Relaxed structures: NaHoS2

Films of NaHoS2 with (10-10) faces were cut to different thicknesses. Each has the bulk's composition, and bare surfaces. The in-plane lattice was held at the bulk's, and all atoms relaxed.

The (10-10) surface of NaHoS2 (R-3m), 4.5 Å film, spin-polarized, not the ground state, relaxed in PBEsol:
16
Lattice="3.9274 0 0 0 19.6452 0 0 0 16.4011" pbc="T T F"
Na 0 11.368 5.313
S 1.964 9.67 5.611
S 1.964 15.904 6.705
Na 1.964 7.185 6.835
S 1.964 4.569 7.727
S 0 12.192 8.042
Ho 0 14.792 7.975
Ho 1.964 10.228 8.09
Ho 0 2.869 8.312
S 1.964 0.905 8.359
Ho 1.964 17.951 8.426
S 0 8.527 8.674
Na 0 5.911 9.566
S 0 16.838 9.696
S 0 3.426 10.79
Na 1.964 1.729 11.088
